Relaxed structures: Li

In pure Li, every Li atom was replaced by Ti, Zr, Ag or W. Each began in the structure of Li, and the atoms and the lattice relaxed within its symmetry.

Li (I4/mmm), relaxed in BLYP (Quantum ESPRESSO):
{"group": "I4/mmm", "cell": {"a": 3.04, "c": 4.331}, "sites": [["Li", "2a", 0, 0, 0]]}

Li (I4/mmm), relaxed in rMS-RPBEl (VASP):
{"group": "I4/mmm", "cell": {"a": 3.093, "c": 4.363}, "sites": [["Li", "2a", 0, 0, 0]]}

Li (I4/mmm), relaxed in rev-vdW-DF2 (CP2K):
{"group": "I4/mmm", "cell": {"a": 3.053, "c": 4.331}, "sites": [["Li", "2a", 0, 0, 0]]}

Ti (Fm-3m), relaxed in rMS-RPBEl (VASP):
{"group": "Fm-3m", "cell": {"a": 4.129}, "sites": [["Ti", "4a", 0, 0, 0]]}

Ti (Fm-3m), relaxed in HSE06 (our DFT code):
{"group": "Fm-3m", "cell": {"a": 4.109}, "sites": [["Ti", "4a", 0, 0, 0]]}

Zr (Fm-3m), relaxed in rMS-RPBEl (VASP):
{"group": "Fm-3m", "cell": {"a": 4.53}, "sites": [["Zr", "4a", 0, 0, 0]]}

Zr (Fm-3m), relaxed in HSE06 (our DFT code):
{"group": "Fm-3m", "cell": {"a": 4.538}, "sites": [["Zr", "4a", 0, 0, 0]]}

Zr (Fm-3m), relaxed in rev-vdW-DF2 (CP2K):
{"group": "Fm-3m", "cell": {"a": 4.507}, "sites": [["Zr", "4a", 0, 0, 0]]}

Ag (Fm-3m), relaxed in rMS-RPBEl (VASP):
{"group": "Fm-3m", "cell": {"a": 4.104}, "sites": [["Ag", "4a", 0, 0, 0]]}

W (I4/mmm), unstable to distortion according to a learned potential, relaxed in BLYP (Quantum ESPRESSO):
{"group": "I4/mmm", "cell": {"a": 2.71, "c": 4.648}, "sites": [["W", "2a", 0, 0, 0]]}

W (I4/mmm), unstable to distortion according to a learned potential, relaxed in rMS-RPBEl (VASP):
{"group": "I4/mmm", "cell": {"a": 2.675, "c": 4.514}, "sites": [["W", "2a", 0, 0, 0]]}
